Relaxed structures: Cu2NiSn

In Cu2NiSn, every Cu atom was replaced by Co, Ag or Au. Each began in the structure of Cu2NiSn, and the atoms and the lattice relaxed within its symmetry.

Cu2NiSn (Fm-3m), unstable to distortion according to a learned potential, relaxed in LDA (Quantum ESPRESSO):
{"group": "Fm-3m", "cell": {"a": 5.906}, "sites": [["Cu", "8c", 0.25, 0.25, 0.25], ["Ni", "4b", 0, 0, 0.5], ["Sn", "4a", 0, 0, 0]]}

Cu2NiSn (Fm-3m), unstable to distortion according to a learned potential, relaxed in TPSS (VASP):
{"group": "Fm-3m", "cell": {"a": 5.998}, "sites": [["Cu", "8c", 0.25, 0.25, 0.25], ["Ni", "4b", 0, 0, 0.5], ["Sn", "4a", 0, 0, 0]]}

Co2NiSn (Fm-3m), spin-polarized, unstable to distortion according to a learned potential, relaxed in LDA (SIESTA):
{"group": "Fm-3m", "cell": {"a": 5.799}, "sites": [["Co", "8c", 0.25, 0.25, 0.25], ["Ni", "4b", 0, 0, 0.5], ["Sn", "4a", 0, 0, 0]]}

Au2NiSn (Fm-3m), unstable to distortion according to a learned potential, relaxed in LDA (Quantum ESPRESSO):
{"group": "Fm-3m", "cell": {"a": 6.351}, "sites": [["Au", "8c", 0.25, 0.25, 0.25], ["Ni", "4b", 0, 0, 0.5], ["Sn", "4a", 0, 0, 0]]}

Au2NiSn (Fm-3m), unstable to distortion according to a learned potential, relaxed in TPSS (VASP):
{"group": "Fm-3m", "cell": {"a": 6.46}, "sites": [["Au", "8c", 0.25, 0.25, 0.25], ["Ni", "4b", 0, 0, 0.5], ["Sn", "4a", 0, 0, 0]]}
